Relaxed structures: Ta2Al3C4

Hydrostatic pressure was applied to Ta2Al3C4. The atoms and the lattice relaxed at each pressure.

Ta2Al3C4 (P63/mmc), at 2.5 GPa, relaxed in r2SCAN (VASP):
{"group": "P6_3/mmc", "cell": {"a": 3.272, "c": 21.398}, "sites": [["Al", "2d", "1/3", "2/3", 0.75], ["Al", "4e", 0, 0, 0.1562], ["C", "2a", 0, 0, 0], ["C", "2b", 0, 0, 0.25], ["C", "4f", "1/3", "2/3", 0.6246], ["Ta", "4f", "1/3", "2/3", 0.0528]]}

Ta2Al3C4 (P63/mmc), at 2.5 GPa, relaxed in PBEsol (VASP):
{"group": "P6_3/mmc", "cell": {"a": 3.265, "c": 21.35}, "sites": [["Al", "2d", "1/3", "2/3", 0.75], ["Al", "4e", 0, 0, 0.1557], ["C", "2a", 0, 0, 0], ["C", "2b", 0, 0, 0.25], ["C", "4f", "1/3", "2/3", 0.6234], ["Ta", "4f", "1/3", "2/3", 0.0528]]}

Ta2Al3C4 (P63/mmc), at 5 GPa, relaxed in r2SCAN (VASP):
{"group": "P6_3/mmc", "cell": {"a": 3.262, "c": 21.305}, "sites": [["Al", "2d", "1/3", "2/3", 0.75], ["Al", "4e", 0, 0, 0.1563], ["C", "2a", 0, 0, 0], ["C", "2b", 0, 0, 0.25], ["C", "4f", "1/3", "2/3", 0.6248], ["Ta", "4f", "1/3", "2/3", 0.053]]}

Ta2Al3C4 (P63/mmc), at 5 GPa, relaxed in PBEsol (VASP):
{"group": "P6_3/mmc", "cell": {"a": 3.255, "c": 21.253}, "sites": [["Al", "2d", "1/3", "2/3", 0.75], ["Al", "4e", 0, 0, 0.1558], ["C", "2a", 0, 0, 0], ["C", "2b", 0, 0, 0.25], ["C", "4f", "1/3", "2/3", 0.6236], ["Ta", "4f", "1/3", "2/3", 0.0529]]}

Ta2Al3C4 (P63/mmc), at 7.5 GPa, relaxed in r2SCAN (VASP):
{"group": "P6_3/mmc", "cell": {"a": 3.253, "c": 21.216}, "sites": [["Al", "2d", "1/3", "2/3", 0.75], ["Al", "4e", 0, 0, 0.1564], ["C", "2a", 0, 0, 0], ["C", "2b", 0, 0, 0.25], ["C", "4f", "1/3", "2/3", 0.6249], ["Ta", "4f", "1/3", "2/3", 0.0531]]}

Ta2Al3C4 (P63/mmc), at 7.5 GPa, relaxed in PBEsol (VASP):
{"group": "P6_3/mmc", "cell": {"a": 3.246, "c": 21.162}, "sites": [["Al", "2d", "1/3", "2/3", 0.75], ["Al", "4e", 0, 0, 0.1559], ["C", "2a", 0, 0, 0], ["C", "2b", 0, 0, 0.25], ["C", "4f", "1/3", "2/3", 0.6238], ["Ta", "4f", "1/3", "2/3", 0.0531]]}

Ta2Al3C4 (P63/mmc), at 10 GPa, relaxed in r2SCAN (VASP):
{"group": "P6_3/mmc", "cell": {"a": 3.243, "c": 21.133}, "sites": [["Al", "2d", "1/3", "2/3", 0.75], ["Al", "4e", 0, 0, 0.1565], ["C", "2a", 0, 0, 0], ["C", "2b", 0, 0, 0.25], ["C", "4f", "1/3", "2/3", 0.6251], ["Ta", "4f", "1/3", "2/3", 0.0533]]}

Ta2Al3C4 (P63/mmc), at 10 GPa, relaxed in PBEsol (VASP):
{"group": "P6_3/mmc", "cell": {"a": 3.237, "c": 21.077}, "sites": [["Al", "2d", "1/3", "2/3", 0.75], ["Al", "4e", 0, 0, 0.156], ["C", "2a", 0, 0, 0], ["C", "2b", 0, 0, 0.25], ["C", "4f", "1/3", "2/3", 0.6239], ["Ta", "4f", "1/3", "2/3", 0.0533]]}
